Crystal record: MgCd4S4Se (R3m)

This crystal was built from MgZn4S4Se (R3m; itself made from ZnS by substitution) by replacing Zn by Cd.

How was it computed?
VASP relaxed the cell in PBEsol, with PBE PAW potentials (Mg, S, Se, Cd), a 500 eV cutoff, Gaussian smearing of 0.1 eV. A copy was also relaxed with the machine-learned potential PET-OMat-S.

Computing times, on virtual CPUs of a shared server
Method | k-points | One run
PBEsol (VASP) | 7×7×7 | 3 min on 2 CPUs
PET-OMat-S | n/a | under 1 s on 1 CPU
One run is the wall time to compute the 10-atom cell from scratch, at fixed geometry with those k-points, plus any analysis of its bands, orbitals and charges, which differs between methods.

The formation energy's elemental references include the S8 molecule.

What does the calculation predict?
Property | PBEsol | PET-OMat-S
Band gap (eV) | 0.83 | n/a
Formation energy (eV/atom) | −0.758 | −0.788
Volume per atom (Å³) | 25.05 | 26.26
Bulk modulus (GPa) | n/a | 51
Harmonic-mean electron mass (m_e) | 0.127 | n/a
Harmonic-mean hole mass (m_e) | 0.36 | n/a

In PBEsol the gap is direct; the valence edge is mainly Se p; the conduction edge is mainly Cd s and S s.

What is known of its stability?
At 0 K, PET-OMat-S finds no imaginary vibration in a supercell of 40 atoms.

Where are the atoms?
The crystal is trigonal (R3m). Its primitive cell in extended XYZ format, in Å:
10
Lattice="0 -4.1404 0 0 2.0702 -3.5857 16.8758 -2.0702 1.1952" pbc="T T T"
Mg 10.201 -2.07 -1.195
S 0.75 0 -2.39
S 7.754 -2.07 -1.195
S 10.899 -4.14 0
S 14.271 0 -2.39
Cd 3.273 0 -2.39
Cd 6.925 -4.14 0
Cd 13.433 -4.14 0
Cd 16.801 0 -2.39
Se 4.291 -4.14 0

Mg has 4 S at 2.45 to 2.49 Å.